Relaxed structures from a DFT study of Zr on Si's site in Si3N4 (P31c)

They can include metastable forms and reference structures, such as a clean host or a free molecule. Learned potentials proposed many of the starting structures, and made any amorphous part.

A periodic cell (N48Si35Zr), relaxed in r2SCAN:
84
Lattice="3.8763 -6.7139 5.6197 -7.7525 0 5.6197 -3.8763 -6.7139 -5.6197" pbc="T T T"
N -3.858 -6.754 -3.963
N -2.653 -8.896 -2.573
N -6.338 -6.696 -2.573
N -2.58 -4.605 -2.587
N -5.046 -9.338 -1.301
N -1.02 -6.364 -1.267
N -1.152 -2.633 -1.272
Si -3.605 -8.387 -1.184
N -3.888 -6.676 -1.192
N -8.793 -6.372 -1.249
Si -2.553 -5.575 -1.152
N -5.635 -4.392 -1.183
Si -5.522 -6.119 -1.146
Zr -1.289 -10.082 -0.081
Si -6.177 -9.591 -0.005
Si -7.974 -7.25 0.011
Si -0.175 -7.167 0.004
Si -5.234 -3.252 0.035
Si -2.309 -2.888 0.003
N -2.779 -8.735 0.248
N -6.333 -6.732 0.238
N -2.677 -4.571 0.23
N -5.578 -9.023 1.54
N -8.778 -7.022 1.549
N -1.052 -7.025 1.512
N -1.69 -2.316 1.533
N -5.023 -4.062 1.552
Si 0.322 -11.769 1.711
Si -10.294 -7.865 1.656
Si -2.598 -7.804 1.656
Si -5.517 -7.287 1.663
N -3.905 -6.677 1.685
Si -3.573 -4.994 1.657
Si -1.631 -0.58 1.654
N -1.143 -10.931 1.768
N -0.039 -4.52 2.429
N -3.878 -11.185 2.5
N -7.731 -4.474 2.483
Si 1.531 -3.88 2.689
Si -4.1 -12.866 2.828
Si -5.227 -10.156 2.807
Si -7.968 -6.154 2.82
Si -0.24 -6.211 2.804
Si -6.171 -3.812 2.804
Si -1.362 -3.458 2.795
Si -9.075 -3.438 2.805
Si -2.326 -10.535 2.902
N -6.518 -11.306 3.028
N -2.653 -8.829 3.043
N 1.34 -6.89 3.015
N -2.643 -4.597 3.04
N -6.538 -2.132 3.035
N -6.33 -6.689 3.053
N 2.184 -4.637 4.055
N -4.973 -9.37 4.344
N -5.541 -4.38 4.317
Si -6.477 -12.306 4.446
N -1.03 -6.399 4.353
Si 2.221 -6.292 4.37
Si -3.541 -8.403 4.465
N -3.873 -6.707 4.476
Si -5.492 -6.106 4.46
Si -2.558 -5.582 4.462
Si -7.425 -1.729 4.465
N -7.557 -8.762 5.184
N -0.004 -8.945 5.316
N -3.865 -2.214 5.284
Si -6.127 -9.578 5.603
Si -0.227 -7.259 5.633
Si -5.203 -3.256 5.579
N -6.693 -11.243 5.813
N 1.428 -6.745 5.834
N -2.66 -4.565 5.842
N -6.495 -2.13 5.845
N -2.621 -8.794 5.86
N -6.304 -6.602 5.888
N -5.505 -9.041 7.126
N -5.027 -4.076 7.085
Si -5.505 -7.304 7.247
N -1.027 -7.005 7.169
Si -2.561 -7.815 7.284
N -3.883 -6.699 7.291
Si -3.572 -4.997 7.258
N -3.875 -6.762 10.075

A periodic cell (N48Si35Zr, charge +2), relaxed in r2SCAN:
84
Lattice="3.8763 -6.7139 5.6197 -7.7525 0 5.6197 -3.8763 -6.7139 -5.6197" pbc="T T T"
N -3.864 -6.672 -4.004
N -2.653 -8.834 -2.645
N -6.337 -6.69 -2.567
N -2.682 -4.52 -2.611
N -1.779 -11.236 -1.398
N -1.173 -6.446 -1.327
N -8.779 -6.349 -1.255
N -1.147 -2.605 -1.251
N -4.858 -9.434 -1.201
Si -3.498 -8.306 -1.249
N -3.921 -6.661 -1.195
Si -2.632 -5.517 -1.207
N -5.594 -4.392 -1.155
Si -5.54 -6.126 -1.133
Si -0.863 -7.544 -0.051
Si -6.159 -9.594 0
Si -7.978 -7.26 0.001
Si -2.281 -2.883 0.022
N -2.41 -8.59 0.122
Si -5.198 -3.246 0.082
N -6.334 -6.759 0.227
N -2.688 -4.556 0.22
Zr -2.798 -10.818 0.282
N -5.461 -9.035 1.511
N -8.777 -7.004 1.518
Si 0.273 -11.661 1.613
N -1.271 -10.891 1.635
Si -10.303 -7.803 1.6
Si -5.512 -7.284 1.645
N -1.106 -6.969 1.557
N -5.026 -4.078 1.587
N -1.67 -2.271 1.55
Si -2.595 -7.778 1.729
N -3.903 -6.684 1.67
Si -3.558 -4.986 1.663
Si -1.611 -0.537 1.661
N -3.828 -11.184 2.415
N 0.021 -4.481 2.399
N -7.75 -4.517 2.578
Si 1.581 -3.813 2.727
Si -4.101 -12.895 2.836
Si -5.213 -10.151 2.818
Si -7.989 -6.202 2.837
Si -0.198 -6.161 2.76
Si -9.074 -3.458 2.85
Si -1.299 -3.444 2.787
Si -6.183 -3.85 2.851
N -6.491 -11.293 3.014
Si -2.252 -10.516 2.975
N 1.394 -6.815 2.981
N -6.348 -6.738 3.022
N -2.606 -4.561 3.035
N -6.52 -2.152 3.042
N -2.636 -8.841 3.054
N -4.907 -9.421 4.35
Si 2.266 -6.231 4.344
N -3.84 -6.707 4.443
N -0.966 -6.323 4.353
Si -5.504 -6.202 4.424
Si -2.542 -5.566 4.444
N -5.571 -4.458 4.38
Si -6.457 -12.259 4.456
Si -3.519 -8.402 4.485
Si -7.413 -1.713 4.454
N 0.028 -8.928 5.338
N -3.844 -2.236 5.28
N -7.112 -8.251 5.36
Si -6.04 -9.578 5.649
Si -0.239 -7.259 5.627
Si -5.202 -3.282 5.598
N -6.277 -7.05 5.746
N -6.644 -11.178 5.79
N -2.609 -4.571 5.848
N -6.467 -2.106 5.82
N -2.582 -8.787 5.857
N 1.397 -6.592 5.855
N -5.001 -4.095 7.122
N -5.401 -9.089 7.173
N -1.026 -6.991 7.165
Si -3.541 -5.014 7.25
Si -2.551 -7.831 7.292
Si -5.467 -7.381 7.26
N -3.87 -6.706 7.271
N -3.855 -6.724 10.06

A periodic cell (N48Si35Zr, charge -2), relaxed in r2SCAN:
84
Lattice="3.8763 -6.7139 5.6197 -7.7525 0 5.6197 -3.8763 -6.7139 -5.6197" pbc="T T T"
N -3.772 -6.876 -4.02
Si -3.496 -5.195 -3.926
N -2.646 -8.901 -2.62
N -6.379 -6.761 -2.561
N -2.558 -4.607 -2.617
N -5.047 -9.313 -1.332
Si -3.604 -8.335 -1.268
N -3.912 -6.618 -1.284
N -8.788 -6.358 -1.27
N -1.016 -6.369 -1.281
N -5.635 -4.311 -1.279
N -1.152 -2.623 -1.282
Si -5.533 -6.032 -1.222
Si -2.553 -5.564 -1.172
Si -6.149 -9.573 -0.018
Si -7.939 -7.232 -0.027
Si -0.215 -7.194 0.022
Si -5.268 -3.243 -0.012
Si -2.322 -2.857 0
N -2.781 -8.604 0.12
Zr -1.341 -10.107 0.213
N -6.311 -6.683 0.201
N -2.666 -4.554 0.208
N -5.579 -8.996 1.529
N -8.739 -7.042 1.525
N -1.067 -6.994 1.523
N -5.025 -4.065 1.516
N -1.702 -2.29 1.52
Si -10.232 -7.937 1.615
Si -5.48 -7.254 1.628
Si -3.563 -5.018 1.628
Si -1.601 -0.508 1.643
Si -2.551 -7.95 1.654
N -3.874 -6.687 1.667
N -1.203 -11.494 1.777
N -0.042 -4.5 2.416
N -3.86 -11.142 2.468
N -7.721 -4.471 2.475
Si -2.233 -10.372 2.678
Si -4.08 -12.817 2.803
Si -5.194 -10.125 2.809
Si -7.958 -6.16 2.808
Si -0.251 -6.186 2.793
Si 1.534 -3.876 2.751
Si -6.158 -3.803 2.78
Si -9.066 -3.434 2.797
Si -1.368 -3.437 2.769
N -6.504 -11.286 3.021
N 1.347 -6.846 3.002
N -6.32 -6.681 3.033
N -2.652 -4.581 3.024
N -6.535 -2.123 3.027
N -2.791 -8.735 3.149
N 2.091 -4.591 4.16
N -5.535 -4.372 4.297
Si -6.469 -12.291 4.436
N -5.034 -9.355 4.373
N -1.032 -6.377 4.351
Si 2.208 -6.242 4.376
Si -2.568 -5.568 4.446
Si -3.623 -8.367 4.535
N -3.905 -6.658 4.534
Si -5.514 -6.092 4.456
Si -7.424 -1.717 4.455
N -0.028 -8.936 5.304
N -7.606 -8.8 5.288
N -3.845 -2.207 5.275
Si -6.166 -9.591 5.629
Si -0.232 -7.253 5.624
Si -5.172 -3.27 5.57
N -6.645 -11.272 5.832
N 1.426 -6.792 5.802
N -2.659 -4.544 5.829
N -6.46 -2.156 5.795
N -2.651 -8.785 5.889
N -6.329 -6.607 5.872
N -5.496 -9.029 7.132
N -5.027 -4.076 7.104
Si -5.514 -7.286 7.239
N -1.036 -6.974 7.155
Si -2.557 -7.794 7.288
N -3.885 -6.683 7.295
Si -3.56 -4.981 7.256
N -3.878 -6.743 10.056

A periodic cell (N48Si35Zr, charge -2, atomic moments summing to 1.1 μB), relaxed in r2SCAN:
84
Lattice="3.8763 -6.7139 5.6197 -7.7525 0 5.6197 -3.8763 -6.7139 -5.6197" pbc="T T T"
Si -5.466 -7.048 -3.973
N -3.734 -6.817 -4.005
N -2.628 -8.89 -2.581
N -2.611 -4.563 -2.601
N -6.415 -6.817 -2.503
N -5.019 -9.32 -1.298
N -8.808 -6.389 -1.256
N -1.032 -6.338 -1.282
N -5.631 -4.36 -1.263
N -1.152 -2.616 -1.282
Si -3.569 -8.358 -1.202
N -3.9 -6.64 -1.228
Si -5.539 -6.092 -1.187
Si -2.57 -5.536 -1.167
Si -6.147 -9.581 -0.013
Si -7.953 -7.251 -0.011
Si -0.201 -7.179 -0.011
Si -5.256 -3.252 -0.018
Si -2.303 -2.815 0.024
Zr -1.271 -10.117 0.217
N -2.765 -8.648 0.223
N -6.327 -6.697 0.23
N -2.668 -4.528 0.222
N -5.574 -9.004 1.539
N -8.728 -7.055 1.542
N -1.058 -6.98 1.507
N -5.041 -4.052 1.519
N -1.677 -2.227 1.53
Si -10.238 -7.917 1.639
Si -5.508 -7.262 1.647
Si -3.569 -4.961 1.639
Si 0.329 -11.809 1.685
N -1.361 -11.708 1.749
Si -2.599 -7.791 1.654
N -3.905 -6.639 1.683
N -0.024 -4.477 2.44
N -3.891 -11.19 2.492
N -7.745 -4.463 2.478
Si -2.266 -10.54 2.725
Si -4.105 -12.875 2.828
Si -5.214 -10.148 2.812
Si -7.968 -6.152 2.81
Si -0.238 -6.165 2.788
Si 1.563 -3.866 2.767
Si -6.178 -3.803 2.783
Si -9.094 -3.416 2.796
Si -1.351 -3.388 2.768
N -6.512 -11.303 3.018
N -2.714 -8.802 3.04
N 1.347 -6.836 2.984
N -6.327 -6.67 3.041
N -2.639 -4.552 3.025
N -6.542 -2.125 3.018
N 2.191 -4.597 4.139
N -1.036 -6.385 4.333
N -5.53 -4.372 4.295
Si -6.479 -12.305 4.437
N -5.005 -9.359 4.352
Si 2.219 -6.248 4.359
Si -5.496 -6.096 4.449
Si -2.559 -5.561 4.437
Si -3.571 -8.398 4.457
N -3.879 -6.685 4.477
Si -7.423 -1.72 4.459
N -7.586 -8.758 5.175
N -0.027 -8.947 5.294
N -3.842 -2.219 5.278
Si -6.176 -9.573 5.613
Si -0.235 -7.265 5.608
Si -5.179 -3.268 5.575
N -6.642 -11.263 5.807
N -2.639 -8.792 5.845
N 1.413 -6.814 5.758
N -2.657 -4.554 5.829
N -6.464 -2.15 5.811
N -6.319 -6.59 5.865
N -5.494 -9.018 7.115
N -1.04 -6.997 7.146
N -5.023 -4.074 7.101
Si -5.512 -7.283 7.225
Si -2.567 -7.81 7.263
N -3.884 -6.688 7.271
Si -3.564 -4.988 7.254
N -3.878 -6.756 10.052

A periodic cell (N48Si35Zr, charge -4), relaxed in r2SCAN:
84
Lattice="3.8763 -6.7139 5.6197 -7.7525 0 5.6197 -3.8763 -6.7139 -5.6197" pbc="T T T"
N -3.935 -6.717 -3.971
N -2.774 -8.825 -2.616
N -6.435 -6.687 -2.566
N -2.605 -4.639 -2.576
N -5.115 -9.341 -1.263
N -1.181 -2.681 -1.251
Si -3.632 -8.411 -1.163
N -3.948 -6.687 -1.174
N -8.829 -6.377 -1.198
N -1.046 -6.373 -1.231
Si -5.593 -6.137 -1.175
N -5.632 -4.402 -1.206
Si -2.602 -5.597 -1.143
Zr -1.273 -10.264 -0.441
Si -6.253 -9.627 0.03
Si -8.03 -7.243 0.013
Si -0.19 -7.223 0.035
Si -5.281 -3.285 0.031
Si -2.35 -2.876 0.021
N -2.749 -8.76 0.211
N -2.714 -4.584 0.247
N -6.366 -6.742 0.254
N -5.604 -9.041 1.561
Si -2.575 -7.851 1.611
Si -10.378 -7.838 1.628
N -8.819 -7.039 1.575
N -1.045 -7.025 1.552
N -5.064 -4.092 1.554
N -1.765 -2.331 1.575
Si 0.306 -11.735 1.654
N -1.045 -10.771 1.687
Si -5.537 -7.304 1.667
N -3.913 -6.713 1.685
Si -3.601 -5.024 1.673
Si -1.718 -0.576 1.688
N -3.686 -11.127 2.404
N -0.14 -4.499 2.429
N -7.773 -4.494 2.487
Si -4.307 -12.731 2.811
N -5.924 -11.702 2.762
Si -2.187 -10.489 2.836
Si -5.079 -10.201 2.755
Si -8.014 -6.178 2.841
Si -0.251 -6.166 2.846
Si -6.215 -3.825 2.809
Si -9.12 -3.451 2.818
Si -1.428 -3.461 2.833
Si 1.465 -3.891 2.852
N -6.589 -2.158 3.025
N -2.627 -8.802 3.054
N -6.355 -6.692 3.058
N 1.383 -6.689 3.07
N -2.713 -4.61 3.077
N -7.959 -11.18 3.576
Si -6.625 -12.207 4.341
N -4.97 -9.408 4.327
N -5.591 -4.389 4.315
N -1.072 -6.398 4.386
Si -3.56 -8.417 4.452
N -3.912 -6.726 4.483
Si -5.529 -6.114 4.491
Si 2.257 -6.03 4.544
Si -2.615 -5.575 4.536
Si -7.474 -1.722 4.464
N -7.544 -8.768 5.201
N -0.062 -9.002 5.272
N -3.928 -2.224 5.345
Si -6.145 -9.582 5.62
Si -0.253 -7.312 5.638
Si -5.278 -3.283 5.627
N 1.379 -6.912 5.842
N -6.545 -2.124 5.834
N -6.555 -11.26 5.857
N -2.671 -8.83 5.864
N -6.331 -6.606 5.912
N -2.797 -4.559 5.886
N -5.216 -4.128 7.07
N -5.546 -9.009 7.172
N -1.036 -7.103 7.158
Si -2.604 -7.81 7.282
Si -5.517 -7.246 7.314
N -3.899 -6.692 7.305
Si -3.686 -4.92 7.552
N -3.899 -6.809 10.109

A periodic cell (N48Si35Zr, charge -3, atomic moments summing to 0.6 μB), relaxed in r2SCAN:
84
Lattice="3.8763 -6.7139 5.6197 -7.7525 0 5.6197 -3.8763 -6.7139 -5.6197" pbc="T T T"
Si -5.445 -6.981 -3.978
N -3.688 -6.849 -4.013
N -2.615 -8.903 -2.584
N -2.604 -4.579 -2.603
N -6.429 -6.843 -2.494
N -5.011 -9.324 -1.301
N -8.808 -6.384 -1.258
N -1.032 -6.345 -1.278
N -5.617 -4.341 -1.299
N -1.153 -2.619 -1.28
Si -3.558 -8.357 -1.207
N -3.907 -6.643 -1.244
Si -5.542 -6.068 -1.216
Si -2.576 -5.543 -1.166
Si -6.135 -9.576 -0.01
Si -7.935 -7.245 -0.025
Si -0.22 -7.195 0.005
Si -5.274 -3.254 -0.037
Si -2.309 -2.8 0.033
Zr -1.273 -10.142 0.242
N -2.746 -8.636 0.205
N -6.315 -6.682 0.221
N -2.669 -4.523 0.216
N -5.573 -8.995 1.542
N -8.699 -7.07 1.537
N -1.07 -6.976 1.52
N -5.045 -4.049 1.509
N -1.675 -2.222 1.532
Si -10.207 -7.937 1.638
Si -5.497 -7.25 1.642
Si -3.568 -4.963 1.632
N -1.376 -11.844 1.726
Si 0.319 -11.833 1.686
Si -2.599 -7.831 1.666
N -3.9 -6.633 1.676
N -0.029 -4.479 2.435
N -3.859 -11.169 2.488
N -7.746 -4.466 2.48
Si -2.179 -10.45 2.634
Si -4.09 -12.848 2.826
Si -5.177 -10.138 2.818
Si -7.967 -6.157 2.814
Si -0.243 -6.166 2.789
Si 1.561 -3.879 2.777
Si -6.178 -3.801 2.776
Si -9.1 -3.422 2.799
Si -1.353 -3.382 2.759
N -6.496 -11.298 3.015
N 1.341 -6.848 2.978
N -6.324 -6.666 3.042
N -2.642 -4.548 3.024
N -6.54 -2.124 3.021
N -2.811 -8.741 3.084
N 2.156 -4.612 4.152
N -1.042 -6.378 4.337
N -5.536 -4.367 4.291
Si -6.479 -12.302 4.435
N -5.03 -9.358 4.375
Si 2.209 -6.254 4.356
Si -2.566 -5.554 4.439
Si -3.615 -8.373 4.489
N -3.898 -6.653 4.515
Si -5.511 -6.087 4.459
Si -7.423 -1.721 4.463
N -7.606 -8.774 5.213
N -0.041 -8.95 5.296
N -3.832 -2.219 5.275
Si -6.194 -9.583 5.625
Si -0.241 -7.269 5.609
Si -5.166 -3.272 5.573
N 1.411 -6.857 5.737
N -6.639 -11.273 5.81
N -2.652 -4.546 5.833
N -6.449 -2.16 5.803
N -2.654 -8.787 5.857
N -6.335 -6.591 5.869
N -5.493 -9.023 7.119
N -1.041 -6.985 7.148
N -5.02 -4.077 7.103
Si -5.518 -7.287 7.224
Si -2.564 -7.803 7.269
N -3.887 -6.686 7.281
Si -3.556 -4.985 7.259
N -3.88 -6.757 10.049

A periodic cell (N48Si35Zr, charge -1, atomic moments summing to 0.6 μB), relaxed in r2SCAN:
84
Lattice="3.8763 -6.7139 5.6197 -7.7525 0 5.6197 -3.8763 -6.7139 -5.6197" pbc="T T T"
N -3.868 -6.747 -3.982
N -2.684 -8.885 -2.617
N -6.342 -6.699 -2.573
N -2.559 -4.633 -2.607
N -5.046 -9.339 -1.312
N -8.791 -6.36 -1.257
N -1.015 -6.368 -1.27
N -1.151 -2.64 -1.281
Si -3.582 -8.407 -1.178
N -3.886 -6.684 -1.197
Si -5.518 -6.116 -1.151
Si -2.551 -5.585 -1.166
N -5.667 -4.392 -1.153
Zr -1.223 -10.231 -0.091
Si -6.174 -9.586 -0.016
Si -7.97 -7.239 -0.002
Si -0.181 -7.199 -0.002
Si -5.242 -3.245 0.038
Si -2.315 -2.886 -0.011
N -2.775 -8.777 0.242
N -6.329 -6.733 0.235
N -2.683 -4.57 0.215
N -5.593 -9.018 1.537
N -8.777 -7.022 1.535
N -1.051 -7.031 1.506
N -5.018 -4.056 1.55
N -1.702 -2.306 1.518
Si -10.306 -7.85 1.634
Si -2.59 -7.834 1.623
Si -3.573 -5.001 1.645
Si -1.639 -0.565 1.642
Si 0.295 -11.762 1.692
Si -5.513 -7.285 1.66
N -3.898 -6.686 1.671
N -1.093 -10.857 1.881
N -0.061 -4.517 2.386
N -3.869 -11.17 2.504
N -7.73 -4.474 2.468
Si 1.507 -3.853 2.616
Si -4.095 -12.849 2.822
Si -5.223 -10.148 2.804
Si -7.973 -6.155 2.815
Si -0.233 -6.213 2.794
Si -6.175 -3.808 2.789
Si -1.367 -3.45 2.781
Si -9.08 -3.445 2.793
Si -2.317 -10.506 2.922
N -6.512 -11.3 3.015
N -2.663 -8.809 3.05
N 1.338 -6.895 3.041
N -6.33 -6.682 3.048
N -2.653 -4.587 3.03
N -6.541 -2.128 3.02
N 2.196 -4.621 3.913
N -4.966 -9.36 4.338
N -1.036 -6.39 4.342
N -5.549 -4.374 4.298
Si -6.477 -12.296 4.444
Si 2.24 -6.213 4.398
Si -7.435 -1.718 4.446
Si -3.547 -8.384 4.46
N -3.88 -6.69 4.474
Si -5.503 -6.099 4.465
Si -2.562 -5.572 4.451
N -7.546 -8.769 5.169
N -3.858 -2.198 5.25
N -0.011 -8.941 5.309
Si -5.197 -3.234 5.539
Si -6.125 -9.562 5.598
Si -0.233 -7.251 5.622
N -6.658 -11.233 5.814
N 1.408 -6.727 5.834
N -2.66 -4.558 5.832
N -6.49 -2.113 5.817
N -2.623 -8.777 5.856
N -6.312 -6.597 5.893
N -5.028 -4.05 7.032
N -5.498 -9.033 7.127
N -1.031 -6.99 7.165
Si -2.568 -7.796 7.278
Si -5.518 -7.294 7.264
N -3.891 -6.683 7.285
Si -3.585 -4.978 7.251
N -3.868 -6.756 10.056

A periodic cell (N48Si35Zr, charge +1, atomic moments summing to 0.7 μB), relaxed in r2SCAN:
84
Lattice="3.8763 -6.7139 5.6197 -7.7525 0 5.6197 -3.8763 -6.7139 -5.6197" pbc="T T T"
N -3.861 -6.676 -4.007
N -2.646 -8.835 -2.64
N -6.343 -6.694 -2.574
N -2.688 -4.526 -2.614
N -1.673 -11.242 -1.447
N -8.783 -6.352 -1.254
N -1.168 -6.436 -1.322
N -4.868 -9.429 -1.189
Si -3.475 -8.335 -1.222
N -3.923 -6.675 -1.198
Si -2.64 -5.527 -1.212
N -5.597 -4.388 -1.177
N -1.141 -2.62 -1.248
Si -5.538 -6.123 -1.147
Si -6.161 -9.586 0.01
Si -0.885 -7.549 -0.042
Si -7.979 -7.256 -0.002
Si -2.279 -2.889 0.024
N -2.4 -8.557 0.141
Si -5.204 -3.255 0.066
Zr -2.925 -10.929 0.228
N -6.337 -6.746 0.223
N -2.691 -4.561 0.217
N -5.518 -9.018 1.535
N -8.774 -7.011 1.521
Si 0.239 -11.65 1.608
N -1.285 -10.9 1.616
Si -10.305 -7.808 1.607
Si -5.522 -7.277 1.645
N -1.109 -6.951 1.569
N -5.026 -4.08 1.579
N -1.667 -2.276 1.553
Si -2.597 -7.784 1.725
N -3.911 -6.683 1.68
Si -3.556 -4.991 1.663
Si -1.608 -0.535 1.654
N 0.039 -4.473 2.424
N -3.854 -11.166 2.466
N -7.753 -4.516 2.569
Si -4.102 -12.875 2.837
Si -5.222 -10.136 2.831
Si -7.992 -6.2 2.84
Si -0.184 -6.157 2.763
Si -6.185 -3.853 2.841
Si 1.619 -3.814 2.753
Si -9.083 -3.465 2.849
Si -1.287 -3.441 2.797
Si -2.26 -10.508 2.931
N -6.493 -11.293 3.018
N 1.396 -6.83 2.983
N -6.349 -6.723 3.025
N -2.6 -4.561 3.034
N -6.515 -2.155 3.039
N -2.64 -8.829 3.063
Si 2.291 -6.211 4.327
N -4.924 -9.395 4.36
N -3.834 -6.699 4.45
N -0.949 -6.307 4.368
Si -5.5 -6.197 4.425
Si -2.534 -5.561 4.447
N -5.568 -4.453 4.37
Si -6.461 -12.257 4.46
Si -3.521 -8.4 4.486
Si -7.408 -1.72 4.455
N 0.027 -8.937 5.335
N -3.846 -2.23 5.268
N -7.119 -8.234 5.375
Si -0.221 -7.268 5.628
Si -5.199 -3.278 5.591
Si -6.053 -9.571 5.656
N -6.265 -7.046 5.748
N -6.637 -11.178 5.797
N 1.417 -6.626 5.832
N -6.466 -2.11 5.822
N -2.581 -8.787 5.859
N -2.603 -4.567 5.85
N -4.999 -4.097 7.099
N -5.401 -9.09 7.178
N -1.017 -6.992 7.163
Si -2.543 -7.829 7.293
Si -5.464 -7.381 7.263
N -3.864 -6.705 7.273
Si -3.541 -5.007 7.254
N -3.839 -6.74 10.059

A periodic cell (N48Si35Zr), relaxed in r2SCAN:
84
Lattice="3.8763 -6.7139 5.6197 -7.7525 0 5.6197 -3.8763 -6.7139 -5.6197" pbc="T T T"
N -3.882 -6.726 -3.968
N -2.64 -8.852 -2.632
N -6.32 -6.694 -2.591
N -2.628 -4.617 -2.588
N -1.605 -11.145 -1.321
N -5.075 -9.306 -1.321
N -8.801 -6.425 -1.296
N -1.034 -6.396 -1.264
N -1.169 -2.618 -1.278
Si -3.565 -8.462 -1.238
N -5.52 -4.466 -1.226
N -3.858 -6.76 -1.134
Si -5.497 -6.185 -1.14
Si -2.571 -5.595 -1.149
Si -1.323 -10.04 -0.027
Si -6.172 -9.596 -0.013
Si -8.018 -7.28 -0.016
Si -0.145 -7.246 -0.035
Si -5.244 -3.244 -0.014
Si -2.326 -2.88 -0.019
N -2.676 -9.02 0.078
N -6.397 -6.75 0.2
N -2.703 -4.559 0.217
N -1.157 -10.823 1.545
N -5.512 -9.006 1.525
N -8.806 -7 1.518
N -0.834 -6.908 1.487
N -1.704 -2.314 1.514
Si 0.315 -11.74 1.648
Si -10.316 -7.84 1.621
Si -5.624 -7.256 1.644
N -5.041 -3.936 1.558
Si -1.636 -0.582 1.635
Zr -2.628 -7.81 1.68
N -4.134 -6.49 1.65
Si -3.633 -4.894 1.651
N -3.876 -11.211 2.516
N -7.758 -4.466 2.501
N 0.029 -4.438 2.523
Si -4.095 -12.894 2.811
Si -5.218 -10.157 2.819
Si -8.016 -6.148 2.814
Si -0.141 -6.123 2.809
Si -6.197 -3.79 2.814
Si 1.613 -3.822 2.8
Si -9.114 -3.441 2.814
Si -1.353 -3.44 2.788
Si -2.284 -10.631 2.87
N -6.505 -11.307 3.018
N 1.473 -6.689 3.024
N -2.627 -4.597 3.012
N -6.41 -6.73 3.058
N -6.553 -2.119 3.06
N -2.61 -9.009 3.266
N -1.001 -6.39 4.318
N -5.551 -4.412 4.317
Si -6.44 -12.303 4.443
N -5.061 -9.344 4.357
N -3.84 -6.743 4.407
Si -5.478 -6.148 4.406
Si 2.278 -6.146 4.446
Si -2.54 -5.592 4.434
Si -3.585 -8.463 4.54
Si -7.448 -1.707 4.465
N -7.753 -8.953 5.312
N -0.013 -8.932 5.264
N -3.883 -2.251 5.319
Si -6.194 -9.61 5.632
Si -0.212 -7.252 5.603
Si -5.228 -3.294 5.607
N -6.552 -11.3 5.838
N -6.247 -6.76 5.797
N 1.43 -6.726 5.828
N -2.646 -4.579 5.825
N -6.506 -2.132 5.831
N -2.661 -8.84 5.907
N -1.011 -7.03 7.146
N -5.022 -4.11 7.131
N -5.57 -9.032 7.158
Si -3.546 -5.014 7.247
Si -2.542 -7.835 7.295
Si -5.479 -7.296 7.251
N -3.851 -6.712 7.262
N -3.86 -6.725 10.092

A periodic cell (N48Si35Zr, charge +2), relaxed in r2SCAN:
84
Lattice="3.8763 -6.7139 5.6197 -7.7525 0 5.6197 -3.8763 -6.7139 -5.6197" pbc="T T T"
N -3.891 -6.765 -4.011
N -6.376 -6.693 -2.631
N -2.571 -4.601 -2.625
N -2.592 -8.767 -2.427
N -3.945 -6.587 -1.39
N -5.054 -9.325 -1.267
N -8.811 -6.381 -1.28
N -0.99 -6.375 -1.309
N -1.153 -2.619 -1.277
N -1.631 -11.155 -1.235
Si -5.568 -6.15 -1.197
Si -2.544 -5.598 -1.213
N -5.629 -4.46 -1.225
Si -3.662 -8.254 -1.121
Si -0.804 -10.377 -0.001
Si -6.229 -9.602 -0.013
Si -8.037 -7.299 -0.034
Si -0.151 -7.19 -0.049
Si -5.267 -3.3 -0.009
Si -2.317 -2.894 -0.026
N -6.399 -6.807 0.149
N -2.646 -4.587 0.162
N -3.181 -7.909 0.545
N -4.006 -6.782 1.259
N -5.664 -9.072 1.545
N -8.8 -6.999 1.514
N -0.656 -6.831 1.499
Si -3.592 -4.989 1.506
N -5.024 -4.092 1.54
N -1.73 -2.345 1.535
N -1.17 -10.865 1.603
Si -5.626 -7.364 1.563
Si -1.655 -0.611 1.636
Si 0.291 -11.802 1.747
Si -10.304 -7.851 1.7
Zr -2.357 -7.423 2.35
N -3.93 -11.219 2.456
N -7.719 -4.454 2.475
N 0.092 -4.362 2.589
Si -4.137 -12.895 2.78
Si -5.263 -10.181 2.803
Si -7.959 -6.136 2.772
Si 0.001 -6.032 2.805
Si -6.153 -3.821 2.828
Si -9.065 -3.431 2.81
Si -1.338 -3.447 2.803
Si -2.353 -10.661 2.851
N -2.584 -4.755 2.928
Si 1.653 -3.729 2.908
N -6.54 -11.327 3.025
N -6.303 -6.683 2.962
N 1.55 -6.667 3.017
N -6.502 -2.138 3.092
N -2.672 -9.083 3.296
N -3.778 -6.806 4.278
N -0.995 -6.448 4.255
N -5.529 -4.44 4.344
Si -6.464 -12.319 4.423
N -5.099 -9.388 4.364
Si -5.438 -6.167 4.36
Si 2.294 -6.193 4.464
Si -2.518 -5.59 4.471
Si -7.422 -1.733 4.503
Si -3.615 -8.568 4.592
N -0.032 -8.987 5.276
N -7.81 -8.898 5.331
N -3.931 -2.268 5.274
Si -6.204 -9.509 5.647
Si -0.214 -7.306 5.596
Si -5.252 -3.313 5.647
N -6.189 -6.844 5.725
N -6.833 -11.206 5.781
N 1.423 -6.782 5.811
N -2.687 -4.591 5.815
N -6.532 -2.165 5.913
N -2.675 -8.896 5.953
N -1.033 -7.042 7.116
N -5.552 -9.027 7.161
Si -5.456 -7.297 7.233
N -3.837 -6.724 7.217
N -5.022 -4.075 7.199
Si -2.542 -7.857 7.313
Si -3.572 -5.022 7.259
N -3.846 -6.75 10.091
